Relaxed structures: Si3N4

In Si3N4, one Si atom in 12 was replaced by Al, Ga or Bi. All runs used one cell of 28 atoms, in which the atoms and the lattice relaxed.

Al substituting for Si in Si3N4 (P63/m), 1 in 12, spin-polarized, relaxed in PBEsol (VASP):
28
Lattice="0 0 -5.8472 3.8353 -6.6693 0 -3.8142 -6.6571 0" pbc="T T T"
N -0.955 -11.06 -4.895
N 2.446 -8.628 -4.895
N -1.404 -6.86 -4.895
Al 1.392 -5.514 -4.895
Si -1.622 -5.114 -4.895
N -0.069 -4.384 -4.895
Si 0.195 -2.687 -4.895
Si -0.196 -10.607 -3.434
N 0.017 -8.876 -3.414
Si 1.623 -8.198 -3.414
Si -1.367 -7.823 -3.432
N 1.433 -6.506 -3.367
N -2.445 -4.674 -3.421
N 1.033 -2.2 -3.435
N -1.017 -11.097 -1.972
N 2.461 -8.736 -1.972
N -1.421 -6.867 -1.972
Si 1.43 -5.537 -1.972
Si -1.596 -5.131 -1.972
N 0.026 -4.464 -1.972
Si 0.232 -2.724 -1.972
N 1.433 -6.506 -0.576
Si -0.196 -10.607 -0.509
N 0.017 -8.876 -0.529
Si 1.623 -8.198 -0.529
Si -1.367 -7.823 -0.511
N -2.445 -4.674 -0.523
N 1.033 -2.2 -0.508

Ga substituting for Si in Si3N4 (P63/m), 1 in 12, spin-polarized, relaxed in PBEsol (VASP):
28
Lattice="0 0 -5.8579 3.8345 -6.6821 0 -3.8261 -6.6773 0" pbc="T T T"
N -0.945 -11.056 -4.904
N 2.437 -8.641 -4.904
N -1.42 -6.88 -4.904
Ga 1.39 -5.531 -4.904
Si -1.644 -5.132 -4.904
N -0.102 -4.376 -4.904
Si 0.189 -2.683 -4.904
Si -0.2 -10.623 -3.433
N 0.008 -8.894 -3.416
Si 1.618 -8.229 -3.416
Si -1.381 -7.844 -3.437
N -2.454 -4.69 -3.422
N 1.03 -2.205 -3.441
N 1.441 -6.538 -3.346
N -1.029 -11.115 -1.975
N 2.454 -8.775 -1.975
N -1.436 -6.887 -1.975
Si 1.436 -5.542 -1.975
Si -1.598 -5.148 -1.975
N 0.027 -4.481 -1.975
Si 0.232 -2.737 -1.975
N 1.441 -6.538 -0.605
Si -0.2 -10.623 -0.517
N 0.008 -8.894 -0.535
Si 1.618 -8.229 -0.535
Si -1.381 -7.844 -0.513
N -2.454 -4.69 -0.528
N 1.03 -2.205 -0.509

Bi substituting for Si in Si3N4 (P63/m), 1 in 12, spin-polarized, relaxed in PBEsol (VASP):
28
Lattice="0 0 -5.9556 3.8895 -6.81 0 -3.7933 -6.7543 0" pbc="T T T"
N -0.843 -11.11 -4.986
N 2.484 -8.716 -4.986
N -1.348 -6.943 -4.986
Bi 1.29 -5.692 -4.986
Si -1.746 -5.18 -4.986
N -0.305 -4.262 -4.986
Si 0.173 -2.634 -4.986
Si -0.134 -10.727 -3.475
N 0.075 -8.995 -3.468
Si -1.328 -7.947 -3.486
N -2.506 -4.796 -3.452
N 1.041 -2.23 -3.499
Si 1.718 -8.443 -3.432
N 1.719 -6.755 -3.231
N -1 -11.17 -2.008
N 2.525 -9.098 -2.008
N -1.372 -6.983 -2.008
Si 1.531 -5.624 -2.008
Si -1.588 -5.232 -2.008
N 0.088 -4.617 -2.008
Si 0.289 -2.851 -2.008
N 1.719 -6.755 -0.785
Si 1.718 -8.443 -0.584
N -2.506 -4.796 -0.564
Si -0.134 -10.727 -0.542
N 0.075 -8.995 -0.548
Si -1.328 -7.947 -0.53
N 1.041 -2.23 -0.517
